Relaxed structures: Co2PtNi2Al5

The outermost plane of Al on both faces of a (101) film of Co2PtNi2Al5 was replaced by Si, Fe or Cu. The film has 30 atoms in its cell. They relaxed, at the in-plane lattice that an earlier step gave it.

A (101) film of Co2PtNi2Al5, about 8 Å thick (on the ordered crystal's own axes), spin-polarized, relaxed in PBEsol:
30
Lattice="15.4816 0 0 0 2.814 0 0 0 20.7665" pbc="T T F"
Al 9.262 1.407 6.37
Ni 1.79 0 6.84
Co 4.382 0 7.148
Al 12.327 1.407 7.114
Pt 7.358 0 7.304
Al 15.469 1.407 7.6
Co 10.531 0 7.912
Al 2.871 1.407 8.399
Ni 13.638 0 8.605
Al 5.598 1.407 8.638
Al 8.765 1.407 9.046
Ni 1.05 0 9.48
Al 11.66 1.407 9.679
Co 4.066 0 10.076
Pt 6.974 0 10.383
Al 14.714 1.407 10.383
Co 9.881 0 10.691
Al 2.287 1.407 11.088
Ni 12.897 0 11.287
Al 5.182 1.407 11.72
Al 8.349 1.407 12.128
Ni 0.31 0 12.162
Al 11.076 1.407 12.367
Co 3.416 0 12.854
Al 13.96 1.407 13.166
Pt 6.589 0 13.462
Co 9.565 0 13.619
Al 1.62 1.407 13.653
Ni 12.157 0 13.927
Al 4.685 1.407 14.396

A (101) film of Co2PtNi2Al5, about 8 Å thick (on the ordered crystal's own axes), spin-polarized, relaxed in r2SCAN (doubtful):
30
Lattice="15.4816 0 0 0 2.814 0 0 0 20.7665" pbc="T T F"
Al 9.242 1.407 6.342
Ni 1.81 0 6.815
Co 4.447 0 6.961
Al 12.301 1.407 7.069
Pt 7.329 0 7.275
Al 0.004 1.407 7.634
Co 10.494 0 7.877
Al 2.873 1.407 8.394
Ni 13.606 0 8.584
Al 5.601 1.407 8.662
Al 8.774 1.407 9.044
Ni 1.082 0 9.497
Al 11.63 1.407 9.649
Co 4.072 0 10.032
Pt 6.974 0 10.383
Al 14.714 1.407 10.383
Co 9.876 0 10.735
Al 2.317 1.407 11.117
Ni 12.865 0 11.269
Al 5.173 1.407 11.723
Al 8.346 1.407 12.104
Ni 0.341 0 12.183
Al 11.074 1.407 12.373
Co 3.453 0 12.889
Al 13.943 1.407 13.133
Pt 6.618 0 13.491
Al 1.646 1.407 13.698
Co 9.501 0 13.806
Ni 12.137 0 13.952
Al 4.705 1.407 14.425

A (101) film of Co2PtNi2Al5, about 8 Å thick (on the ordered crystal's own axes), with Si for the outermost Al, spin-polarized, relaxed in PBEsol:
30
Lattice="15.4816 0 0 0 2.814 0 0 0 21.0264" pbc="T T F"
Si 9.259 1.407 6.556
Ni 1.787 0 6.991
Al 12.327 1.407 7.212
Co 4.386 0 7.288
Pt 7.374 0 7.39
Al 15.469 1.407 7.757
Co 10.476 0 7.983
Al 2.88 1.407 8.539
Ni 13.612 0 8.738
Al 5.614 1.407 8.754
Al 8.757 1.407 9.178
Ni 1.071 0 9.633
Al 11.634 1.407 9.786
Co 4.083 0 10.205
Pt 6.974 0 10.513
Al 14.714 1.407 10.513
Co 9.864 0 10.822
Al 2.313 1.407 11.24
Ni 12.877 0 11.394
Al 5.19 1.407 11.848
Ni 0.335 0 12.289
Al 8.333 1.407 12.272
Al 11.067 1.407 12.487
Co 3.471 0 13.044
Al 13.959 1.407 13.269
Pt 6.573 0 13.636
Co 9.561 0 13.739
Al 1.62 1.407 13.815
Ni 12.16 0 14.035
Si 4.688 1.407 14.47

A (101) film of Co2PtNi2Al5, about 8 Å thick (on the ordered crystal's own axes), with Si for the outermost Al, spin-polarized, relaxed in r2SCAN (doubtful):
30
Lattice="15.4816 0 0 0 2.814 0 0 0 21.0264" pbc="T T F"
Si 9.212 1.407 6.523
Ni 1.817 0 6.962
Co 4.457 0 7.101
Al 12.308 1.407 7.173
Pt 7.322 0 7.353
Al 0.015 1.407 7.786
Co 10.418 0 7.929
Al 2.88 1.407 8.537
Ni 13.595 0 8.715
Al 5.607 1.407 8.796
Al 8.755 1.407 9.171
Ni 1.104 0 9.653
Al 11.611 1.407 9.749
Co 4.078 0 10.178
Pt 6.974 0 10.513
Al 14.714 1.407 10.513
Co 9.869 0 10.848
Al 2.336 1.407 11.278
Ni 12.843 0 11.374
Al 5.192 1.407 11.856
Al 8.34 1.407 12.23
Ni 0.352 0 12.312
Al 11.067 1.407 12.49
Co 3.53 0 13.097
Al 13.932 1.407 13.241
Pt 6.625 0 13.674
Co 9.49 0 13.926
Al 1.639 1.407 13.853
Ni 12.131 0 14.065
Si 4.736 1.407 14.504

A (101) film of Co2PtNi2Al5, about 8 Å thick (on the ordered crystal's own axes), with Fe for the outermost Al, spin-polarized, relaxed in PBEsol:
30
Lattice="15.4816 0 0 0 2.814 0 0 0 21.0264" pbc="T T F"
Fe 9.41 1.407 6.644
Ni 1.758 0 6.979
Al 12.282 1.407 7.208
Co 4.41 0 7.268
Pt 7.345 0 7.431
Al 15.416 1.407 7.716
Co 10.556 0 8.137
Al 2.886 1.407 8.511
Ni 13.58 0 8.73
Al 5.608 1.407 8.774
Al 8.739 1.407 9.153
Ni 1.024 0 9.551
Al 11.704 1.407 9.86
Co 4.067 0 10.203
Pt 6.974 0 10.513
Al 14.714 1.407 10.513
Co 9.88 0 10.823
Al 2.243 1.407 11.167
Ni 12.923 0 11.475
Al 5.208 1.407 11.874
Ni 0.367 0 12.297
Al 8.339 1.407 12.253
Al 11.061 1.407 12.515
Co 3.391 0 12.889
Al 14.012 1.407 13.31
Pt 6.602 0 13.596
Co 9.537 0 13.758
Al 1.665 1.407 13.818
Ni 12.189 0 14.048
Fe 4.537 1.407 14.382

A (101) film of Co2PtNi2Al5, about 8 Å thick (on the ordered crystal's own axes), with Cu for the outermost Al, spin-polarized, relaxed in PBEsol:
30
Lattice="15.4816 0 0 0 2.814 0 0 0 21.0264" pbc="T T F"
Cu 9.359 1.407 6.645
Ni 1.771 0 6.985
Al 12.213 1.407 7.24
Co 4.411 0 7.259
Pt 7.293 0 7.431
Al 15.425 1.407 7.728
Co 10.594 0 8.212
Al 2.9 1.407 8.515
Ni 13.57 0 8.72
Al 5.62 1.407 8.776
Al 8.736 1.407 9.095
Ni 1.036 0 9.563
Al 11.676 1.407 9.868
Co 4.095 0 10.196
Pt 6.974 0 10.513
Al 14.714 1.407 10.513
Co 9.852 0 10.831
Al 2.271 1.407 11.158
Ni 12.911 0 11.463
Al 5.211 1.407 11.931
Ni 0.377 0 12.307
Al 8.328 1.407 12.251
Al 11.047 1.407 12.511
Co 3.354 0 12.814
Al 14.004 1.407 13.299
Pt 6.654 0 13.595
Co 9.537 0 13.768
Al 1.734 1.407 13.786
Ni 12.176 0 14.042
Cu 4.588 1.407 14.381

A (101) film of Co2PtNi2Al5, about 8 Å thick (on the ordered crystal's own axes), with Cu for the outermost Al, spin-polarized, relaxed in r2SCAN (doubtful):
30
Lattice="15.4816 0 0 0 2.814 0 0 0 21.0264" pbc="T T F"
Cu 9.295 1.407 6.629
Ni 1.829 0 6.951
Co 4.428 0 7.094
Al 12.244 1.407 7.209
Pt 7.211 0 7.412
Al 15.477 1.407 7.737
Co 10.602 0 8.153
Al 2.884 1.407 8.544
Ni 13.6 0 8.691
Al 5.591 1.407 8.821
Al 8.735 1.407 9.072
Ni 1.049 0 9.59
Al 11.684 1.407 9.824
Co 4.073 0 10.215
Pt 6.974 0 10.513
Al 14.714 1.407 10.513
Co 9.874 0 10.812
Al 2.263 1.407 11.202
Ni 12.898 0 11.436
Al 5.212 1.407 11.954
Al 8.356 1.407 12.205
Ni 0.347 0 12.336
Al 11.063 1.407 12.482
Co 3.346 0 12.873
Al 13.952 1.407 13.289
Pt 6.737 0 13.614
Al 1.703 1.407 13.817
Co 9.519 0 13.932
Ni 12.118 0 14.075
Cu 4.652 1.407 14.397
